Relaxed structures: InGaPBi

In InGaPBi, every P atom was replaced by N or As. Each began in the structure of InGaPBi, and the atoms and the lattice relaxed within its symmetry.

InGaPBi (P3m1), relaxed in r2SCAN+SOC (our DFT code):
{"group": "P3m1", "cell": {"a": 4.313, "c": 7.127}, "sites": [["Bi", "1c", "2/3", "1/3", 0.6285], ["Ga", "1b", "1/3", "2/3", 0.4835], ["In", "1c", "2/3", "1/3", 0.0382], ["P", "1b", "1/3", "2/3", 0.1498]]}

InGaPBi (P3m1), relaxed in rMS-RPBEl (VASP):
{"group": "P3m1", "cell": {"a": 4.34, "c": 7.167}, "sites": [["Bi", "1c", "2/3", "1/3", 0.3713], ["Ga", "1b", "1/3", "2/3", 0.5164], ["In", "1c", "2/3", "1/3", 0.9624], ["P", "1b", "1/3", "2/3", 0.8499]]}

InGaPBi (P3m1), relaxed in HSE12s (our DFT code):
{"group": "P3m1", "cell": {"a": 4.305, "c": 7.1}, "sites": [["Bi", "1c", "2/3", "1/3", 0.3716], ["Ga", "1a", 0, 0, 0.5153], ["In", "1c", "2/3", "1/3", 0.9623], ["P", "1a", 0, 0, 0.8508]]}

InGaPBi (P3m1), relaxed in AM05 (SIESTA):
{"group": "P3m1", "cell": {"a": 4.328, "c": 7.124}, "sites": [["Bi", "1c", "2/3", "1/3", 0.3716], ["Ga", "1a", 0, 0, 0.5155], ["In", "1c", "2/3", "1/3", 0.9618], ["P", "1a", 0, 0, 0.8511]]}

InGaNBi (P3m1), unstable to distortion according to a learned potential, relaxed in r2SCAN (our DFT code):
{"group": "P3m1", "cell": {"a": 3.458, "c": 9.125}, "sites": [["Bi", "1c", "2/3", "1/3", 0.2645], ["Ga", "1a", 0, 0, 0.6418], ["In", "1c", "2/3", "1/3", 0.9439], ["N", "1a", 0, 0, 0.8498]]}

InGaNBi (P3m1), unstable to distortion according to a learned potential, relaxed in PBEsol (our DFT code):
{"group": "P3m1", "cell": {"a": 3.429, "c": 8.613}, "sites": [["Bi", "1c", "2/3", "1/3", 0.289], ["Ga", "1b", "1/3", "2/3", 0.6225], ["In", "1c", "2/3", "1/3", 0.9444], ["N", "1b", "1/3", "2/3", 0.8441]]}

InGaNBi (P3m1), unstable to distortion according to a learned potential, relaxed in r2SCAN+SOC (our DFT code):
{"group": "P3m1", "cell": {"a": 3.466, "c": 9.141}, "sites": [["Bi", "1c", "2/3", "1/3", 0.7358], ["Ga", "1b", "1/3", "2/3", 0.3579], ["In", "1c", "2/3", "1/3", 0.0572], ["N", "1b", "1/3", "2/3", 0.1491]]}

InGaNBi (P3m1), unstable to distortion according to a learned potential, relaxed in rMS-RPBEl (VASP):
{"group": "P3m1", "cell": {"a": 3.466, "c": 8.734}, "sites": [["Bi", "1c", "2/3", "1/3", 0.7138], ["Ga", "1b", "1/3", "2/3", 0.3748], ["In", "1c", "2/3", "1/3", 0.0555], ["N", "1b", "1/3", "2/3", 0.156]]}

InGaNBi (P3m1), unstable to distortion according to a learned potential, relaxed in HSE06 (our DFT code):
{"group": "P3m1", "cell": {"a": 3.453, "c": 9.011}, "sites": [["Bi", "1b", "1/3", "2/3", 0.7319], ["Ga", "1c", "2/3", "1/3", 0.3616], ["In", "1b", "1/3", "2/3", 0.0562], ["N", "1c", "2/3", "1/3", 0.1503]]}

InGaNBi (P3m1), unstable to distortion according to a learned potential, relaxed in HSE12s (our DFT code):
{"group": "P3m1", "cell": {"a": 3.443, "c": 9.008}, "sites": [["Bi", "1c", "2/3", "1/3", 0.7324], ["Ga", "1b", "1/3", "2/3", 0.3608], ["In", "1c", "2/3", "1/3", 0.0568], ["N", "1b", "1/3", "2/3", 0.15]]}

InGaNBi (P3m1), unstable to distortion according to a learned potential, relaxed in AM05 (SIESTA):
{"group": "P3m1", "cell": {"a": 3.464, "c": 8.689}, "sites": [["Bi", "1c", "2/3", "1/3", 0.2874], ["Ga", "1a", 0, 0, 0.6226], ["In", "1c", "2/3", "1/3", 0.9452], ["N", "1a", 0, 0, 0.8448]]}

InGaAsBi (P3m1), relaxed in r2SCAN (our DFT code):
{"group": "P3m1", "cell": {"a": 4.388, "c": 7.238}, "sites": [["As", "1a", 0, 0, 0.8499], ["Bi", "1c", "2/3", "1/3", 0.3728], ["Ga", "1a", 0, 0, 0.5081], ["In", "1c", "2/3", "1/3", 0.9693]]}

InGaAsBi (P3m1), relaxed in PBEsol (our DFT code):
{"group": "P3m1", "cell": {"a": 4.377, "c": 7.197}, "sites": [["As", "1a", 0, 0, 0.851], ["Bi", "1c", "2/3", "1/3", 0.3725], ["Ga", "1a", 0, 0, 0.5079], ["In", "1c", "2/3", "1/3", 0.9686]]}

InGaAsBi (P3m1), relaxed in WC (GPAW):
{"group": "P3m1", "cell": {"a": 4.371, "c": 7.201}, "sites": [["As", "1b", "1/3", "2/3", 0.1484], ["Bi", "1c", "2/3", "1/3", 0.6279], ["Ga", "1b", "1/3", "2/3", 0.4931], ["In", "1c", "2/3", "1/3", 0.0306]]}

InGaAsBi (P3m1), relaxed in r2SCAN+SOC (our DFT code):
{"group": "P3m1", "cell": {"a": 4.393, "c": 7.245}, "sites": [["As", "1b", "1/3", "2/3", 0.1496], ["Bi", "1c", "2/3", "1/3", 0.6278], ["Ga", "1b", "1/3", "2/3", 0.4911], ["In", "1c", "2/3", "1/3", 0.0315]]}

InGaAsBi (P3m1), relaxed in rMS-RPBEl (VASP):
{"group": "P3m1", "cell": {"a": 4.426, "c": 7.271}, "sites": [["As", "1c", "2/3", "1/3", 0.1492], ["Bi", "1b", "1/3", "2/3", 0.6276], ["Ga", "1c", "2/3", "1/3", 0.4919], ["In", "1b", "1/3", "2/3", 0.0313]]}

InGaAsBi (P3m1), relaxed in HSE06 (our DFT code):
{"group": "P3m1", "cell": {"a": 4.39, "c": 7.232}, "sites": [["As", "1c", "2/3", "1/3", 0.1494], ["Bi", "1b", "1/3", "2/3", 0.6276], ["Ga", "1c", "2/3", "1/3", 0.4925], ["In", "1b", "1/3", "2/3", 0.0306]]}

InGaAsBi (P3m1), relaxed in HSE12s (our DFT code):
{"group": "P3m1", "cell": {"a": 4.385, "c": 7.225}, "sites": [["As", "1c", "2/3", "1/3", 0.1493], ["Bi", "1b", "1/3", "2/3", 0.6277], ["Ga", "1c", "2/3", "1/3", 0.4924], ["In", "1b", "1/3", "2/3", 0.0307]]}

InGaAsBi (P3m1), relaxed in AM05 (SIESTA):
{"group": "P3m1", "cell": {"a": 4.409, "c": 7.247}, "sites": [["As", "1b", "1/3", "2/3", 0.8509], ["Bi", "1c", "2/3", "1/3", 0.3726], ["Ga", "1b", "1/3", "2/3", 0.5074], ["In", "1c", "2/3", "1/3", 0.969]]}

InGaAsBi (P3m1), held on the lattice of InGaPBi, relaxed in r2SCAN (our DFT code):
{"group": "P3m1", "cell": {"a": 4.311, "c": 7.118}, "sites": [["As", "1b", "1/3", "2/3", 0.1498], ["Bi", "1c", "2/3", "1/3", 0.6279], ["Ga", "1b", "1/3", "2/3", 0.4921], ["In", "1c", "2/3", "1/3", 0.0302]]}

InGaAsBi (P3m1), held on the lattice of InGaPBi, relaxed in PBEsol (our DFT code):
{"group": "P3m1", "cell": {"a": 4.297, "c": 7.077}, "sites": [["As", "1a", 0, 0, 0.8512], ["Bi", "1c", "2/3", "1/3", 0.3718], ["Ga", "1a", 0, 0, 0.5077], ["In", "1c", "2/3", "1/3", 0.9693]]}

InGaAsBi (P3m1), held on the lattice of InGaPBi, relaxed in r2SCAN+SOC (our DFT code):
{"group": "P3m1", "cell": {"a": 4.314, "c": 7.125}, "sites": [["As", "1a", 0, 0, 0.8505], ["Bi", "1c", "2/3", "1/3", 0.3718], ["Ga", "1a", 0, 0, 0.5083], ["In", "1c", "2/3", "1/3", 0.9694]]}

InGaAsBi (P3m1), held on the lattice of InGaPBi, relaxed in rMS-RPBEl (VASP):
{"group": "P3m1", "cell": {"a": 4.342, "c": 7.166}, "sites": [["As", "1b", "1/3", "2/3", 0.8506], ["Bi", "1c", "2/3", "1/3", 0.3728], ["Ga", "1b", "1/3", "2/3", 0.5054], ["In", "1c", "2/3", "1/3", 0.9713]]}

InGaAsBi (P3m1), held on the lattice of InGaPBi, relaxed in HSE06 (our DFT code):
{"group": "P3m1", "cell": {"a": 4.31, "c": 7.108}, "sites": [["As", "1a", 0, 0, 0.851], ["Bi", "1c", "2/3", "1/3", 0.3718], ["Ga", "1a", 0, 0, 0.5074], ["In", "1c", "2/3", "1/3", 0.9698]]}

InGaAsBi (P3m1), held on the lattice of InGaPBi, relaxed in HSE12s (our DFT code):
{"group": "P3m1", "cell": {"a": 4.306, "c": 7.101}, "sites": [["As", "1b", "1/3", "2/3", 0.851], ["Bi", "1c", "2/3", "1/3", 0.3717], ["Ga", "1b", "1/3", "2/3", 0.5074], ["In", "1c", "2/3", "1/3", 0.9698]]}

InGaAsBi (P3m1), held on the lattice of InGaPBi, relaxed in AM05 (SIESTA):
{"group": "P3m1", "cell": {"a": 4.329, "c": 7.122}, "sites": [["As", "1b", "1/3", "2/3", 0.1487], ["Bi", "1c", "2/3", "1/3", 0.628], ["Ga", "1b", "1/3", "2/3", 0.4928], ["In", "1c", "2/3", "1/3", 0.0304]]}
